Relaxed structures: ScInGa2O6

A uniaxial stress strained ScInGa2O6 along [1-100]. Positive strain is tensile. The atoms and the rest of the lattice relaxed, so that the only stress is the imposed one.

ScInGa2O6 (R3), -2% uniaxial strain along [1-100], relaxed in PBEsol (VASP):
10
Lattice="-1.4631 2.6327 -4.617 2.9676 0.0002 -4.63 -1.4632 -2.6325 -4.6168" pbc="T T T"
Ga 0.048 -0.006 -11.829
In 0.015 -0.009 -8.843
O -0.072 -1.995 -8.11
O 1.752 0.916 -8.111
O -1.608 1.095 -8.09
O 1.375 -1.045 -5.82
O -1.535 -0.692 -5.82
O 0.21 1.725 -5.82
Ga 0.028 0.007 -4.927
Sc -0.006 0.007 -1.95

ScInGa2O6 (R3), -1% uniaxial strain along [1-100], relaxed in PBEsol (VASP):
10
Lattice="-1.4845 2.6216 -4.6057 2.9914 0.0001 -4.6128 -1.4847 -2.6218 -4.6057" pbc="T T T"
Ga 0.026 -0.004 -11.798
In 0.009 -0.005 -8.814
O -0.086 -1.988 -8.084
O 1.76 0.909 -8.084
O -1.635 1.086 -8.073
O 1.381 -1.037 -5.804
O -1.56 -0.688 -5.803
O 0.206 1.72 -5.803
Ga 0.014 0.004 -4.916
Sc -0.003 0.003 -1.941

ScInGa2O6 (R3), +1% uniaxial strain along [1-100], relaxed in PBEsol (VASP):
10
Lattice="-1.5294 2.5987 -4.5861 3.037 -0.0002 -4.579 -1.5294 -2.599 -4.5863" pbc="T T T"
Ga -0.025 0.003 -11.741
In -0.008 0.005 -8.762
O -0.116 -1.972 -8.034
O 1.772 0.896 -8.034
O -1.693 1.07 -8.045
O 1.39 -1.025 -5.773
O -1.611 -0.681 -5.774
O 0.194 1.709 -5.774
Ga -0.015 -0.004 -4.896
Sc 0.003 -0.004 -1.926

ScInGa2O6 (R3), +2% uniaxial strain along [1-100], relaxed in PBEsol (VASP):
10
Lattice="-1.5525 2.5866 -4.5788 3.0591 -0.0003 -4.5637 -1.5525 -2.5874 -4.5792" pbc="T T T"
Ga -0.053 0.006 -11.718
In -0.018 0.009 -8.741
O -0.132 -1.964 -8.012
O 1.776 0.89 -8.012
O -1.722 1.063 -8.034
O 1.394 -1.019 -5.76
O -1.636 -0.678 -5.761
O 0.187 1.702 -5.761
Ga -0.03 -0.008 -4.889
Sc 0.006 -0.008 -1.92

ScInGa2O6 (R3), +2% uniaxial strain along [1-100], other dimensions held, relaxed in PBEsol (VASP):
10
Lattice="-1.5372 2.6103 -4.595 3.0744 0 -4.595 -1.5372 -2.6103 -4.595" pbc="T T T"
Ga -0.008 0.006 -11.776
In 0.007 0.006 -8.789
O 1.798 0.899 -8.052
O -1.692 1.074 -8.06
O -0.107 -1.976 -8.046
O 1.417 -1.028 -5.787
O -1.618 -0.687 -5.78
O 0.203 1.717 -5.784
Ga -0.008 -0.006 -4.915
Sc 0.008 -0.005 -1.936
